HgMg3Se3Te (P3m1)

This crystal was derived from HgZn3Se3Te (P3m1; itself made from ZnSe by substitution) by replacing Zn by Mg.

Our DFT code relaxed the cell in r2SCAN, with our DFT code's soft PAW datasets, plane waves to 500 eV, Gaussian smearing of 0.02 eV. That geometry also served for the hybrid HSE06 (our DFT code) and PBEsol+SOC (VASP). A copy was also relaxed with PBEsol (our DFT code).

Computing times, on virtual CPUs of a shared AMD EPYC server
Method | k-points | One run
r2SCAN (our DFT code) | 7×7×2 | 54 s on 1 CPU
r2SCAN (GPAW) | 7×7×2 | not given
PBEsol (our DFT code) | 7×7×2 | 30 s on 1 CPU
PBEsol+SOC (VASP) | 7×7×2 | not given
TASK (GPAW) | 7×7×2 | not given
TASK (GPAW, second run) | 7×7×2 | not given
HISS (our DFT code) | 4×4×1 | 59 s on 1 CPU
HSE06 (our DFT code) | 4×4×1 | 51 s on 1 CPU
One run is the wall time to compute the 8-atom cell from scratch, at fixed geometry with those k-points, plus any analysis of its bands, orbitals and charges, which differs between methods.

The crystal is trigonal (P3m1). Its primitive cell in POSCAR format:
HgMg3Se3Te
1.0
4.3421 0 0
-2.171 3.7603 0
0 0 14.0149
Mg Se Te Hg
3 3 1 1
Direct
0.6667 0.3333 0.9934
0 0 0.2289
0 0 0.7564
0.6667 0.3333 0.178
0.6667 0.3333 0.7062
0 0 0.9412
0 0 0.4304
0.6667 0.3333 0.5154

Hg has 1 Se at 2.67 and 3 Te at 2.78 Å.

Band gap (eV): r2SCAN gives 0.99, HSE06 gives 1.29, PBEsol gives 0.50, PBEsol+SOC gives 0.18
Formation energy (eV/atom): r2SCAN gives −1.098, PBEsol gives −0.903
Volume per atom (Å³): r2SCAN gives 28.60, PBEsol gives 28.26
Bulk modulus (GPa): PBEsol gives 44
Harmonic-mean electron mass (m_e): r2SCAN gives 0.145, PBEsol gives 0.098
Harmonic-mean hole mass (m_e): r2SCAN gives 0.29, PBEsol gives 0.21
Shear modulus (GPa): PBEsol gives 13
Debye temperature from elasticity (K): PBEsol gives 186
Highest TO phonon at Γ (cm⁻¹): PBEsol gives 284

In r2SCAN the gap is direct; the valence edge is mainly Te p. TASK in the program GPAW disagrees on the band gap, giving 1.89 eV. TASK in the program GPAW disagrees on the band gap, giving 1.89 eV.

At 0 K, PBEsol finds no imaginary vibration at the zone centre.